Relaxed structures: MgO

Shear strain was applied to MgO between [001] and [110]. The strain is the decrease of the right angle between them, in hundredths of a radian. Only the atoms relaxed in the strained cells.

MgO (Fm-3m), +2.25% shear strain between [001] and [110], relaxed in PBEsol (Quantum ESPRESSO):
{"group": "C2/m", "cell": {"a": 5.109, "b": 2.981, "c": 2.982, "beta": 124.4}, "sites": [["Mg", "2a", 0, 0, 0], ["O", "2d", 0, 0.5, 0.5]]}

MgO (Fm-3m), +2.25% shear strain between [001] and [110], relaxed in PBE+D4 (VASP):
{"group": "C2/m", "cell": {"a": 5.111, "b": 2.983, "c": 2.983, "beta": 124.4}, "sites": [["Mg", "2a", 0, 0, 0], ["O", "2d", 0, 0.5, 0.5]]}

MgO (Fm-3m), +2.25% shear strain between [001] and [110], relaxed in r2SCAN+rVV10 (VASP):
{"group": "C2/m", "cell": {"a": 5.073, "b": 2.96, "c": 2.961, "beta": 124.4}, "sites": [["Mg", "2a", 0, 0, 0], ["O", "2d", 0, 0.5, 0.5]]}

MgO (Fm-3m), +4.5% shear strain between [001] and [110], relaxed in r2SCAN+rVV10 (VASP):
{"group": "C2/m", "cell": {"a": 5.019, "b": 2.96, "c": 2.961, "beta": 123.54}, "sites": [["Mg", "2a", 0, 0, 0], ["O", "2d", 0, 0.5, 0.5]]}

MgO (Fm-3m), +6.75% shear strain between [001] and [110], relaxed in PBEsol (Quantum ESPRESSO):
{"group": "C2/m", "cell": {"a": 5.0, "b": 2.981, "c": 2.983, "beta": 122.67}, "sites": [["Mg", "2a", 0, 0, 0], ["O", "2d", 0, 0.5, 0.5]]}

MgO (Fm-3m), +6.75% shear strain between [001] and [110], relaxed in PBE+D4 (VASP):
{"group": "C2/m", "cell": {"a": 5.002, "b": 2.983, "c": 2.984, "beta": 122.67}, "sites": [["Mg", "2a", 0, 0, 0], ["O", "2d", 0, 0.5, 0.5]]}

MgO (Fm-3m), +6.75% shear strain between [001] and [110], relaxed in r2SCAN+rVV10 (VASP):
{"group": "C2/m", "cell": {"a": 4.965, "b": 2.96, "c": 2.962, "beta": 122.67}, "sites": [["Mg", "2a", 0, 0, 0], ["O", "2d", 0, 0.5, 0.5]]}
